Relaxed structures: AuInSSe

In AuInSSe, every Au atom was replaced by Cu, Ag or Hg. Each began in the structure of AuInSSe, and the atoms and the lattice relaxed within its symmetry.

AgInSSe (P3m1), held on the lattice of AuInSSe, relaxed in PBE+D3(BJ) (VASP):
{"group": "P3m1", "cell": {"a": 4.264, "c": 6.727}, "sites": [["Ag", "1a", 0, 0, 0.9862], ["In", "1b", "1/3", "2/3", 0.5084], ["S", "1a", 0, 0, 0.3713], ["Se", "1b", "1/3", "2/3", 0.8859]]}
